HfZrS2Te2 (C2/m)

The starting structure is that of HfS2 (P-3m1), with 1/2 of the S replaced by Te and 1/2 of the Hf replaced by Zr in one ordered arrangement.

Method
The geometry is from r2SCAN+D3(BJ) (our DFT code, 500 eV cutoff) under symmetry constraints. Values from rVV10 (our DFT code) follow a separate relaxation.

Computing times, on virtual CPUs of a shared AMD EPYC server
Method | k-points | One run
r2SCAN+D3(BJ) (our DFT code) | 10×7×10 | 2.4 min on 1 CPU
r2SCAN+D3(BJ) (VASP) | 10×7×10 | not given
rVV10 (our DFT code) | 10×7×10 | 2.1 min on 1 CPU
r2SCAN+SOC (our DFT code) | 10×7×10 | 81 s on 4 CPUs
MS-PBEl (VASP) | 10×7×10 | not given
HSE06+D3(BJ) (our DFT code) | 10×7×10 | 42 s on 16 CPUs
One run is the wall time to compute the 6-atom cell from scratch, at fixed geometry with those k-points, plus any analysis of its bands, orbitals and charges, which differs between methods.

The formation energy's elemental references include the S8 molecule. The density of states is a broadened average over interpolated bands, and can be 20% or more from the value at the Fermi level itself. The k-mesh alone can make changes of about 3% in the density of states, so its trend here is hardly resolved.

Structure
{"space_group": "C2/m (No. 12)", "abc_angstrom": [14.344, 3.793, 6.561], "angles": [90, 112.52, 90], "sites": [["S", "4i", 0.101, 0, 0.7563], ["Zr", "2d", 0, 0.5, 0.5], ["Te", "4i", 0.6414, 0, 0.2803], ["Hf", "2a", 0, 0, 0]]}

Properties
Property | Method and value
Formation energy (eV/atom) | r2SCAN+D3(BJ) gives −1.423, rVV10 gives −1.222
Volume per atom (Å³) | r2SCAN+D3(BJ) gives 27.48, rVV10 gives 27.89
Bulk modulus (GPa) | rVV10 gives 30
Density of states at E_F (states/eV per atom) | r2SCAN+D3(BJ) gives 0.10, rVV10 gives 0.15
Shear modulus (GPa) | rVV10 gives 19
Highest phonon at Γ (cm⁻¹) | rVV10 gives 288

It has no band gap in r2SCAN+D3(BJ), and the states at the Fermi level are mainly Zr d, Te p and Hf d. It has none in HSE06+D3(BJ) either.

Stability
At 0 K, rVV10 finds no imaginary vibration at the zone centre.